Orthorhombic MgSc6Cu5 from first principles

The starting structure is a calculated one from the Alexandria database (agm006136467).

We optimised the atoms and lattice with plane-wave r2SCAN in our DFT code, keeping the symmetry. We then ran the hybrid HSE06 (our DFT code) on the result. For comparison we relaxed it with PBEsol (our DFT code) and the machine-learned potential MACE-MPA-0.

Computing times, on virtual CPUs of a shared AMD EPYC server
Method | k-points | One run
r2SCAN (our DFT code) | 7×7×5 | 97 s on 1 CPU
r2SCAN (VASP) | 7×7×5 | not given
PBEsol (our DFT code) | 7×7×5 | 70 s on 1 CPU
r2SCAN (our DFT code, second run) | 7×7×5 | 75 s on 2 CPUs
HSE06 (our DFT code) | 7×7×5 | 72 s on 12 CPUs
MACE-MPA-0 | n/a | under 1 s on 1 CPU
One run is the wall time to compute the 12-atom cell from scratch, at fixed geometry with those k-points, plus any analysis of its bands, orbitals and charges, which differs between methods.

HSE06 tends to make a metal's bands too wide and its moments too large, so a GGA is often nearer to measurement. The density of states is a broadened average over interpolated bands, and can be 20% or more from the value at the Fermi level itself.

The crystal is orthorhombic (Cmmm). Its primitive cell in extended XYZ format, in Å:
12
Lattice="2.3206 -6.9873 0 2.3206 6.9873 0 0 0 6.5931" pbc="T T T"
Mg 2.321 0 0
Sc 0 0 1.757
Sc 0 0 4.836
Sc 2.321 -2.418 1.679
Sc 2.321 2.418 4.914
Sc 2.321 2.418 1.679
Sc 2.321 -2.418 4.914
Cu 2.321 0 3.297
Cu 2.321 -4.85 0
Cu 2.321 4.85 0
Cu 2.321 -4.659 3.297
Cu 2.321 4.659 3.297

At 0 K, PBEsol finds no imaginary vibration at the zone centre.

Property | r2SCAN | HSE06 | PBEsol | MACE-MPA-0
Formation energy (eV/atom) | −0.216 | n/a | −0.199 | −0.206
Volume per atom (Å³) | 17.82 | n/a | 17.34 | 18.07
Bulk modulus (GPa) | n/a | n/a | 87 | 71
Density of states within 0.4 eV of E_F (states/eV per atom) | 0.75 | 0.58 | 0.89 | n/a
Shear modulus (GPa) | n/a | n/a | 36 | 35
Debye temperature from elasticity (K) | n/a | n/a | 351 | 347
Highest phonon at Γ (cm⁻¹) | n/a | n/a | 310 | 251

It has no band gap in r2SCAN. It has none in HSE06 either.